Crystal record: Cu2VSe3S (Cm)

This crystal was modelled from Cu2VS4 (P-42m) by replacing 75% of the S by Se in an ordered pattern.

Method
Structure relaxed by r2SCAN+D3(BJ) in the program VASP. Also run on that structure: the hybrid HSE06+D3(BJ) (VASP). Relaxed separately: rev-vdW-DF2 (Quantum ESPRESSO).

Computing times, on virtual CPUs of a shared Intel Xeon server
Method | k-points | One run
r2SCAN+D3(BJ) (VASP) | 8×8×8 | not given
r2SCAN+D3(BJ) (GPAW) | 8×8×8 | 5 min on 8 CPUs
rev-vdW-DF2 (Quantum ESPRESSO) | 8×8×8 | not given
MS0 (VASP) | 8×8×8 | not given
HSE06+D3(BJ) (VASP) | 6×6×6 | not given
One run is the wall time to compute the 7-atom cell from scratch, at fixed geometry with those k-points, plus any analysis of its bands, orbitals and charges, which differs between methods. HSE06+D3(BJ) (VASP) takes its exact exchange from every second k-point along each axis.

The formation energy's elemental references include the S8 molecule. HSE06+D3(BJ) tends to make a metal's bands too wide and its moments too large, so a GGA is often nearer to measurement. The density of states is a broadened average over interpolated bands, and can be 20% or more from the value at the Fermi level itself.

Structure
{"space_group": "Cm (No. 8)", "abc_angstrom": [7.795, 7.668, 5.188], "angles": [90, 92.03, 90], "sites": [["Se", "4b", 0.0042, 0.2427, 0.259], ["Se", "2a", 0.2318, 0, 0.7353], ["S", "2a", 0.7671, 0, 0.7591], ["V", "2a", 0.9993, 0, 0.9986], ["Cu", "4b", 0.2467, 0.2557, 0.9945]]}

Properties
Formation energy (eV/atom): r2SCAN+D3(BJ) gives −0.492, rev-vdW-DF2 gives −0.429
Volume per atom (Å³): r2SCAN+D3(BJ) gives 22.14, rev-vdW-DF2 gives 22.27
Density of states within 0.4 eV of E_F (states/eV per atom): r2SCAN+D3(BJ) gives 0.58, HSE06+D3(BJ) gives 0.44, rev-vdW-DF2 gives 0.60

It has no band gap in r2SCAN+D3(BJ), and the states at the Fermi level are mainly Se p and Cu d. It has none in HSE06+D3(BJ) either.